Computed properties of Sc2Ga2AlN5 (I-4m2)

This crystal was modelled from In2Ga2AlN5 (I-4m2; itself made from GaN by substitution) by replacing In by Sc.

We optimised the atoms and lattice with plane-wave PBEsol, keeping the symmetry. We then ran the hybrid HSE06 on the result. For comparison we relaxed it with the machine-learned potential PET-OMAD-S.

Computing times, on virtual CPUs of a shared Intel Xeon (Granite Rapids) server
Method | k-points | One run
PBEsol | 11×11×11 | 2.7 min on 1 CPU
HSE06 | 6×6×6 | 4.8 min on 2 CPUs
PET-OMAD-S | n/a | under 1 s on 1 CPU
One run is the wall time to compute the 10-atom cell from scratch, at fixed geometry with those k-points, plus any analysis of its bands, orbitals and charges, which differs between methods.

The crystal is tetragonal (I-4m2). Its primitive cell in fractional coordinates:
a, b, c = 11.79, 11.79, 11.79 Å; α, β, γ = 164.11°, 164.11°, 22.55°
N 0.6548 0.1548 0.5
N 0.25 0.75 0.5
N 0.8452 0.3452 0.5
N 0.455 0.955 0.5
N 0.045 0.545 0.5
Al 0 0 0
Ga 0.2025 0.2025 0
Ga 0.7975 0.7975 0
Sc 0.6001 0.6001 0
Sc 0.3999 0.3999 0

Sc has 4 N at 2.06 to 2.07 Å; Al has 4 N at 1.93 Å; Ga has 4 N at 1.97 Å.

Property | Method and value
Band gap (eV) | PBEsol gives 2.19, HSE06 gives 3.47
Formation energy (eV/atom) | PBEsol gives −1.124, PET-OMAD-S gives −1.165
Volume per atom (Å³) | PBEsol gives 12.29, PET-OMAD-S gives 12.27
Bulk modulus (GPa) | PET-OMAD-S gives 165
Harmonic-mean electron mass (m_e) | PBEsol gives 0.331
Harmonic-mean hole mass (m_e) | PBEsol gives 1.04

In PBEsol the gap is direct; the valence edge is mainly N p.

At 0 K, PET-OMAD-S finds no imaginary vibration at the zone centre.